Relaxed structures: BaTa2O6

In BaTa2O6, a fraction x of the Ta atoms was replaced by Nb. Every composition used one cell of 9 atoms with 2 of these sites, and the atoms and the lattice relaxed.

BaTa2O6 (C2/m), relaxed in LDA (VASP):
{"group": "C2/m", "cell": {"a": 9.828, "b": 3.874, "c": 7.745, "beta": 112.72}, "sites": [["Ba", "2a", 0, 0, 0], ["O", "4i", 0.0047, 0, 0.6649], ["O", "4i", 0.1868, 0.5, 0.1515], ["O", "4i", 0.1977, 0.5, 0.5614], ["Ta", "4i", 0.1733, 0, 0.6103]]}

BaTaNbO6 (Cm), relaxed in r2SCAN (our DFT code):
{"group": "Cm", "cell": {"a": 9.923, "b": 3.905, "c": 7.861, "beta": 112.1}, "sites": [["Ba", "2a", 0.4989, 0.5, 0.9969], ["Nb", "2a", 0.3271, 0.5, 0.3878], ["O", "2a", 0.0074, 0, 0.6647], ["O", "2a", 0.191, 0.5, 0.1573], ["O", "2a", 0.1962, 0.5, 0.5626], ["O", "2a", 0.3014, 0, 0.4393], ["O", "2a", 0.3107, 0, 0.8445], ["O", "2a", 0.4932, 0.5, 0.3356], ["Ta", "2a", 0.1741, 0, 0.6114]]}

BaTaNbO6 (Cm), relaxed in PBEsol (our DFT code):
{"group": "Cm", "cell": {"a": 9.922, "b": 3.898, "c": 7.815, "beta": 112.82}, "sites": [["Ba", "2a", 0.499, 0.5, 0.9971], ["Nb", "2a", 0.3268, 0.5, 0.3886], ["O", "2a", 0.0083, 0, 0.666], ["O", "2a", 0.1874, 0.5, 0.1556], ["O", "2a", 0.1968, 0.5, 0.5626], ["O", "2a", 0.3011, 0, 0.4389], ["O", "2a", 0.3143, 0, 0.8466], ["O", "2a", 0.4919, 0.5, 0.334], ["Ta", "2a", 0.1744, 0, 0.6106]]}

BaTaNbO6 (Cm), relaxed in LDA (VASP):
{"group": "Cm", "cell": {"a": 9.845, "b": 3.888, "c": 7.744, "beta": 112.66}, "sites": [["Ba", "2a", 0.4981, 0.5, 0.9969], ["Nb", "2a", 0.3263, 0.5, 0.3871], ["O", "2a", 0.0066, 0, 0.6668], ["O", "2a", 0.1868, 0.5, 0.1486], ["O", "2a", 0.1968, 0.5, 0.5645], ["O", "2a", 0.3002, 0, 0.439], ["O", "2a", 0.3149, 0, 0.8502], ["O", "2a", 0.4958, 0.5, 0.3346], ["Ta", "2a", 0.1745, 0, 0.6122]]}

BaNb2O6 (C2/m), relaxed in LDA (VASP):
{"group": "C2/m", "cell": {"a": 9.85, "b": 3.903, "c": 7.743, "beta": 112.53}, "sites": [["Ba", "2a", 0, 0, 0], ["Nb", "4i", 0.1752, 0, 0.6151], ["O", "4i", 0.0061, 0, 0.6673], ["O", "4i", 0.185, 0.5, 0.1467], ["O", "4i", 0.1991, 0.5, 0.5642]]}
